B5N4Sb (I-4m2)

B5N4Sb was modelled from B5N4P (I-4m2; itself made from BN by substitution) by replacing P by Sb.

How was it computed?
Structure relaxed by r2SCAN in the program VASP. Relaxed separately: PBEsol (VASP), the machine-learned potential SevenNet-l3i5 and SOGGA (VASP).

Computing times, on virtual CPUs of a shared Intel Xeon server
Method | k-points | One run
r2SCAN (VASP) | 11×11×11 | 4.8 min on 1 CPU
PBEsol (VASP) | 11×11×11 | 2 min on 1 CPU
SOGGA (VASP) | 11×11×11 | 1.8 min on 1 CPU
SCAN (VASP) | 11×11×11 | 8.8 min on 1 CPU
HSE06 (VASP) | 12×12×12 | 2 h on 16 CPUs
SevenNet-l3i5 | n/a | 1.3 s on 1 CPU
One run is the wall time to compute the 10-atom cell from scratch, at fixed geometry with those k-points, plus any analysis of its bands, orbitals and charges, which differs between methods. HSE06 (VASP) takes its exact exchange from every second k-point along each axis.

An atom moved by 0.9 Å as the cell relaxed, so its bonds may not be those that it was built with. The cell's proportions changed by 29% as it relaxed. A machine-learned potential finds that this structure, once disturbed, distorts and gains at least 264 meV per atom. SOGGA is a GGA for solids, which keeps the gradient expansion to second order. The density of states is a broadened average over interpolated bands, and can be 20% or more from the value at the Fermi level itself.

Where are the atoms?
The crystal is tetragonal, I-4m2 (No. 119), with a = 2.610 Å, c = 24.152 Å. Its sites are B 4e (0, 0, 0.1470), 4e (0, 0, 0.4259), 2a (0, 0, 0); N 4f (1/2, 0, 0.1115), 4f (0, 1/2, 0.0371); Sb 2c (0, 1/2, 1/4).

What does the calculation predict?
Property | Method and value
Formation energy (eV/atom) | r2SCAN gives −0.509, PBEsol gives −0.571, SevenNet-l3i5 gives −0.575, SOGGA gives −0.577
Volume per atom (Å³) | r2SCAN gives 8.23, PBEsol gives 8.16, SevenNet-l3i5 gives 7.82, SOGGA gives 8.10
Density of states at E_F (states/eV per atom) | r2SCAN gives 0.12, PBEsol gives 0.12, SOGGA gives 0.12

It has no band gap in r2SCAN. It has none in HSE06 either.

What is known of its stability?
At 0 K, SevenNet-l3i5 finds it unstable against strain.